Relaxed structures: SiSn

In SiSn, every Si atom was replaced by Ti, Nb, Mo or Ta. Each began in the structure of SiSn, and the atoms and the lattice relaxed within its symmetry.

TiSn (P63mc), spin-polarized, relaxed in PBEsol (VASP):
{"group": "P6_3mc", "cell": {"a": 4.468, "c": 10.797}, "sites": [["Sn", "2a", 0, 0, 0.4184], ["Sn", "2b", "1/3", "2/3", 0.2398], ["Ti", "2a", 0, 0, 0.162], ["Ti", "2b", "1/3", "2/3", 0.5558]]}

TiSn (P63mc), spin-polarized, relaxed in WC (SIESTA):
{"group": "P6_3mc", "cell": {"a": 4.501, "c": 10.862}, "sites": [["Sn", "2a", 0, 0, 0.4179], ["Sn", "2b", "1/3", "2/3", 0.2393], ["Ti", "2a", 0, 0, 0.1617], ["Ti", "2b", "1/3", "2/3", 0.5571]]}

NbSn (P63mc), unstable to distortion according to a learned potential, relaxed in PBEsol (VASP):
{"group": "P6_3mc", "cell": {"a": 4.693, "c": 10.552}, "sites": [["Nb", "2a", 0, 0, 0.2389], ["Nb", "2b", "1/3", "2/3", 0.4641], ["Sn", "2a", 0, 0, 0.4849], ["Sn", "2b", "1/3", "2/3", 0.1881]]}

MoSn (P63mc), relaxed in PBEsol (VASP):
{"group": "P6_3mc", "cell": {"a": 4.371, "c": 10.664}, "sites": [["Mo", "2a", 0, 0, 0.148], ["Mo", "2b", "1/3", "2/3", 0.5792], ["Sn", "2a", 0, 0, 0.4053], ["Sn", "2b", "1/3", "2/3", 0.2434]]}

MoSn (P63mc), relaxed in WC (SIESTA):
{"group": "P6_3mc", "cell": {"a": 4.389, "c": 10.744}, "sites": [["Mo", "2a", 0, 0, 0.1475], ["Mo", "2b", "1/3", "2/3", 0.5793], ["Sn", "2a", 0, 0, 0.4051], ["Sn", "2b", "1/3", "2/3", 0.2441]]}

TaSn (P63mc), unstable to distortion according to a learned potential, relaxed in PBEsol (VASP):
{"group": "P6_3mc", "cell": {"a": 4.264, "c": 12.003}, "sites": [["Sn", "2a", 0, 0, 0.0271], ["Sn", "2b", "1/3", "2/3", 0.1642], ["Ta", "2a", 0, 0, 0.2874], ["Ta", "2b", "1/3", "2/3", 0.3973]]}
